Relaxed structures: CdZrSi2O7

In CdZrSi2O7, every Zr atom was replaced by Ti, Sn or Hf. Each began in the structure of CdZrSi2O7, and the atoms and the lattice relaxed within its symmetry.

CdZrSi2O7 (C2), relaxed in r2SCAN (VASP):
{"group": "C2", "cell": {"a": 6.819, "b": 8.631, "c": 4.737, "beta": 102.55}, "sites": [["Cd", "2b", 0, 0.2951, 0.5], ["O", "2a", 0, 0.0549, 0], ["O", "4c", 0.12, 0.501, 0.7849], ["O", "4c", 0.1901, 0.8453, 0.7368], ["O", "4c", 0.241, 0.6487, 0.2917], ["Si", "4c", 0.2117, 0.0075, 0.9151], ["Zr", "2b", 0, 0.6844, 0.5]]}

CdZrSi2O7 (C2), relaxed in LAK (VASP):
{"group": "C2", "cell": {"a": 6.86, "b": 8.697, "c": 4.743, "beta": 102.53}, "sites": [["Cd", "2b", 0, 0.2963, 0.5], ["O", "2a", 0, 0.0555, 0], ["O", "4c", 0.1222, 0.5014, 0.7865], ["O", "4c", 0.1876, 0.846, 0.7388], ["O", "4c", 0.2418, 0.6466, 0.2926], ["Si", "4c", 0.21, 0.0075, 0.915], ["Zr", "2b", 0, 0.6843, 0.5]]}

CdTiSi2O7 (C2), relaxed in r2SCAN (VASP):
{"group": "C2", "cell": {"a": 6.719, "b": 8.273, "c": 4.629, "beta": 102.13}, "sites": [["Cd", "2b", 0, 0.2878, 0.5], ["O", "2a", 0, 0.0777, 0], ["O", "4c", 0.1193, 0.5004, 0.7776], ["O", "4c", 0.1672, 0.8383, 0.7425], ["O", "4c", 0.229, 0.6476, 0.3022], ["Si", "4c", 0.2114, 0.0094, 0.9184], ["Ti", "2b", 0, 0.6826, 0.5]]}

CdTiSi2O7 (C2), relaxed in PBEsol (GPAW):
{"group": "C2", "cell": {"a": 6.716, "b": 8.27, "c": 4.653, "beta": 102.4}, "sites": [["Cd", "2b", 0, 0.2877, 0.5], ["O", "2a", 0, 0.0794, 0], ["O", "4c", 0.115, 0.4994, 0.776], ["O", "4c", 0.1673, 0.8363, 0.7424], ["O", "4c", 0.2304, 0.6495, 0.3053], ["Si", "4c", 0.2128, 0.0094, 0.9181], ["Ti", "2b", 0, 0.683, 0.5]]}

CdHfSi2O7 (C2), relaxed in r2SCAN (VASP) (doubtful: two programs disagree under PBEsol):
{"group": "C2", "cell": {"a": 6.804, "b": 8.56, "c": 4.717, "beta": 102.53}, "sites": [["Cd", "2b", 0, 0.2931, 0.5], ["Hf", "2b", 0, 0.6829, 0.5], ["O", "2a", 0, 0.0612, 0], ["O", "4c", 0.1204, 0.5009, 0.7833], ["O", "4c", 0.1843, 0.844, 0.7392], ["O", "4c", 0.2382, 0.6482, 0.2939], ["Si", "4c", 0.211, 0.008, 0.9157]]}

CdHfSi2O7 (C2), relaxed in PBEsol (GPAW) (doubtful: two programs disagree under PBEsol):
{"group": "C2", "cell": {"a": 6.797, "b": 8.588, "c": 4.752, "beta": 102.75}, "sites": [["Cd", "2b", 0, 0.2941, 0.5], ["Hf", "2b", 0, 0.6832, 0.5], ["O", "2a", 0, 0.059, 0], ["O", "4c", 0.1159, 0.5001, 0.7826], ["O", "4c", 0.1894, 0.8429, 0.7364], ["O", "4c", 0.2402, 0.6509, 0.2945], ["Si", "4c", 0.2131, 0.0075, 0.9145]]}

CdHfSi2O7 (C2), relaxed in LAK (VASP):
{"group": "C2", "cell": {"a": 6.847, "b": 8.604, "c": 4.721, "beta": 102.43}, "sites": [["Cd", "2b", 0, 0.2924, 0.5], ["Hf", "2b", 0, 0.6831, 0.5], ["O", "2a", 0, 0.0628, 0], ["O", "4c", 0.1229, 0.501, 0.7838], ["O", "4c", 0.1815, 0.8448, 0.7412], ["O", "4c", 0.2379, 0.6466, 0.2934], ["Si", "4c", 0.2096, 0.0081, 0.9166]]}

CdTiSi2O7 (C2), held on the lattice of CdZrSi2O7, relaxed in r2SCAN (VASP):
{"group": "C2", "cell": {"a": 6.818, "b": 8.631, "c": 4.738, "beta": 102.55}, "sites": [["Cd", "2b", 0, 0.2967, 0.5], ["O", "2a", 0, 0.0678, 0], ["O", "4c", 0.1203, 0.5048, 0.7849], ["O", "4c", 0.1654, 0.8402, 0.7388], ["O", "4c", 0.235, 0.6428, 0.31], ["Si", "4c", 0.2091, 0.0082, 0.9115], ["Ti", "2b", 0, 0.6829, 0.5]]}

CdTiSi2O7 (C2), held on the lattice of CdZrSi2O7, relaxed in PBEsol (GPAW):
{"group": "C2", "cell": {"a": 6.8, "b": 8.605, "c": 4.76, "beta": 102.78}, "sites": [["Cd", "2b", 0, 0.2964, 0.5], ["O", "2a", 0, 0.0697, 0], ["O", "4c", 0.1162, 0.5036, 0.7828], ["O", "4c", 0.1651, 0.8382, 0.738], ["O", "4c", 0.236, 0.6448, 0.3126], ["Si", "4c", 0.2108, 0.0082, 0.9114], ["Ti", "2b", 0, 0.6836, 0.5]]}
